Orthorhombic MnFe2Pt4Ni5 from first principles

The starting structure is that of Ni3Fe (Pm-3m), with 4/9 of the Ni replaced by Pt and 1/3 of the Fe replaced by Mn in one ordered arrangement.

The DFT code relaxed the cell in LDA, with the DFT code's soft PAW datasets, plane waves to 420 eV, Gaussian smearing of 0.1 eV. A copy was also relaxed with the machine-learned potential SevenNet-l3i5.

Computing times, on virtual CPUs of a shared Intel Xeon (Granite Rapids) server
Method | k-points | One run
LDA | 10×9×3 | 1.8 min on 12 CPUs
r2SCAN | 10×9×3 | 4.5 min on 4 CPUs
SevenNet-l3i5 | n/a | under 1 s on 1 CPU
One run is the wall time to compute the 12-atom cell from scratch, at fixed geometry with those k-points, plus any analysis of its bands, orbitals and charges, which differs between methods.

The formation energy's elemental references include antiferromagnetic fcc Mn. Bulk MnFe2Pt4Ni5 was computed with parallel spins. At its relaxed geometry under LDA, the lower of two antiparallel starts ends within 15 meV per magnetic atom, so the true order is left open. The k-mesh alone can make changes of about 3% in the density of states, so its trend here is hardly resolved.

data_MnFe2Pt4Ni5
_symmetry_space_group_name_H-M 'Pmm2'
_symmetry_Int_Tables_number 25
_cell_length_a 3.621
_cell_length_b 3.64
_cell_length_c 10.983
_cell_angle_alpha 90
_cell_angle_beta 90
_cell_angle_gamma 90
loop_
_atom_site_label
_atom_site_fract_x
_atom_site_fract_y
_atom_site_fract_z
Mn1 0 0 0.6622
Fe1 0 0 0.9992
Fe2 0 0 0.3377
Ni1 0 0.5 0.1757
Ni2 0.5 0.5 0.3372
Ni3 0.5 0 0.4963
Ni4 0.5 0.5 0.6618
Ni5 0.5 0 0.8286
Pt1 0.5 0.5 0.0013
Pt2 0.5 0 0.1773
Pt3 0 0.5 0.4988
Pt4 0 0.5 0.824

At 0 K, SevenNet-l3i5 finds it unstable, with imaginary vibration in a supercell of 48 atoms (down to 31i cm⁻¹).

Formation energy (eV/atom): LDA gives −0.132, SevenNet-l3i5 gives −0.177
Spin moment per atom (μB): LDA gives 1.13
Volume per atom (Å³): LDA gives 12.06, SevenNet-l3i5 gives 12.84
Bulk modulus (GPa): SevenNet-l3i5 gives 176

It has no band gap in LDA, and the states at the Fermi level are mainly Ni d, Fe d and Pt d.